Relaxed structures: ZrTiSi4

Biaxial strain was applied to ZrTiSi4 in the (001) plane. Positive strain is tensile. Indices refer to the conventional cell of the ordered crystal (Amm2). The atoms and the rest of the lattice relaxed, so that the only stress is the imposed one.

ZrTiSi4 (Amm2), +1% biaxial strain in the (001) plane, relaxed in PBEsol (VASP):
{"group": "Amm2", "cell": {"a": 3.644, "b": 3.63, "c": 13.906}, "sites": [["Si", "2a", 0, 0, 0.4513], ["Si", "2a", 0, 0, 0.7433], ["Si", "2b", 0.5, 0, 0.2432], ["Si", "2b", 0.5, 0, 0.5653], ["Ti", "2a", 0, 0, 0.1019], ["Zr", "2b", 0.5, 0, 0.8952]]}

ZrTiSi4 (Amm2), +2% biaxial strain in the (001) plane, relaxed in PBEsol (VASP):
{"group": "Amm2", "cell": {"a": 3.68, "b": 3.666, "c": 13.806}, "sites": [["Si", "2a", 0, 0, 0.4505], ["Si", "2a", 0, 0, 0.7434], ["Si", "2b", 0.5, 0, 0.2432], ["Si", "2b", 0.5, 0, 0.5654], ["Ti", "2a", 0, 0, 0.1016], ["Zr", "2b", 0.5, 0, 0.8958]]}

ZrTiSi4 (Amm2), +3% biaxial strain in the (001) plane, relaxed in PBEsol (VASP):
{"group": "Amm2", "cell": {"a": 3.717, "b": 3.702, "c": 13.707}, "sites": [["Si", "2a", 0, 0, 0.4499], ["Si", "2a", 0, 0, 0.7435], ["Si", "2b", 0.5, 0, 0.2432], ["Si", "2b", 0.5, 0, 0.5656], ["Ti", "2a", 0, 0, 0.1014], ["Zr", "2b", 0.5, 0, 0.8964]]}

ZrTiSi4 (Amm2), +3% biaxial strain in the (001) plane, other dimensions held, relaxed in PBEsol (VASP):
{"group": "Amm2", "cell": {"a": 3.717, "b": 3.702, "c": 14.01}, "sites": [["Si", "2a", 0, 0, 0.4512], ["Si", "2a", 0, 0, 0.7434], ["Si", "2b", 0.5, 0, 0.2434], ["Si", "2b", 0.5, 0, 0.5645], ["Ti", "2a", 0, 0, 0.1023], ["Zr", "2b", 0.5, 0, 0.8952]]}
